Relaxed structures: NaSn2As2

In NaSn2As2, every Sn atom was replaced by Mg or Al. Each began in the structure of NaSn2As2, and the atoms and the lattice relaxed within its symmetry.

NaSn2As2 (R-3m), relaxed in rev-vdW-DF2 (VASP):
{"group": "R-3m", "cell": {"a": 4.05, "c": 27.618}, "sites": [["As", "6c", 0, 0, 0.4058], ["Na", "3a", 0, 0, 0], ["Sn", "6c", 0, 0, 0.2109]]}

NaSn2As2 (R-3m), relaxed in r2SCAN+rVV10 (VASP):
{"group": "R-3m", "cell": {"a": 4.011, "c": 27.379}, "sites": [["As", "6c", 0, 0, 0.4061], ["Na", "3a", 0, 0, 0], ["Sn", "6c", 0, 0, 0.211]]}

NaMg2As2 (R-3m), unstable to distortion according to a learned potential, relaxed in r2SCAN+rVV10 (VASP):
{"group": "R-3m", "cell": {"a": 4.44, "c": 20.217}, "sites": [["As", "6c", 0, 0, 0.4194], ["Mg", "6c", 0, 0, 0.2339], ["Na", "3a", 0, 0, 0]]}

NaAl2As2 (R-3m), unstable to distortion according to a learned potential, relaxed in r2SCAN+rVV10 (VASP):
{"group": "R-3m", "cell": {"a": 3.912, "c": 24.933}, "sites": [["Al", "6c", 0, 0, 0.2147], ["As", "6c", 0, 0, 0.4154], ["Na", "3a", 0, 0, 0]]}

NaAl2As2 (R-3m), held on the lattice of NaSn2As2, relaxed in rev-vdW-DF2 (VASP):
{"group": "R-3m", "cell": {"a": 4.05, "c": 27.617}, "sites": [["Al", "6c", 0, 0, 0.2165], ["As", "6c", 0, 0, 0.4179], ["Na", "3a", 0, 0, 0]]}

NaAl2As2 (R-3m), held on the lattice of NaSn2As2, relaxed in r2SCAN+rVV10 (VASP):
{"group": "R-3m", "cell": {"a": 4.011, "c": 27.376}, "sites": [["Al", "6c", 0, 0, 0.218], ["As", "6c", 0, 0, 0.4174], ["Na", "3a", 0, 0, 0]]}
